IrPtCu2Al8 (P422)

This crystal was modelled from PtCuAl4 (I422; itself made from Al2Cu by substitution) by replacing 50% of the Pt by Ir in an ordered pattern.

PBEsol: plane-wave DFT (our DFT code), gave the structure
PET-MAD-S 1.6: machine-learned potential, relaxed for itself

Computing times, on virtual CPUs of a shared Intel Xeon (Granite Rapids) server
Method | k-points | One run
PBEsol (our DFT code) | 6×5×5 | 67 s on 1 CPU
rSCAN (VASP) | 6×5×5 | not given
PET-MAD-S 1.6 | n/a | under 1 s on 1 CPU
One run is the wall time to compute the 12-atom cell from scratch, at fixed geometry with those k-points, plus any analysis of its bands, orbitals and charges, which differs between methods.

The density of states is a broadened average over interpolated bands, and can be 20% or more from the value at the Fermi level itself. PBEsol: This metal's shear constants change too much with the k-mesh or smearing to give.

The crystal is tetragonal (P422). Its primitive cell in extended XYZ format, in Å:
12
Lattice="0 0 4.936 -6.0619 0 0 0 -6.0619 0" pbc="T T T"
Al -5.111 -4.007 1.25
Al -2.055 -0.951 3.686
Al -2.055 -5.111 1.25
Al -5.111 -2.055 3.686
Al -4.007 -0.951 1.25
Al -0.951 -4.007 3.686
Al -0.951 -2.055 1.25
Al -4.007 -5.111 3.686
Cu 0 0 0
Cu -3.031 -3.031 2.468
Ir 0 0 2.468
Pt -3.031 -3.031 0

Method | Formation energy (eV/atom) | Volume per atom (Å³) | Bulk modulus (GPa) | Density of states within 0.4 eV of E_F (states/eV per atom)
PBEsol | −0.446 | 15.12 | 134 | 0.38
PET-MAD-S 1.6 | −0.465 | 15.25 | 124 | n/a

It has no band gap in PBEsol.

At 0 K, PBEsol finds no imaginary vibration at the zone centre.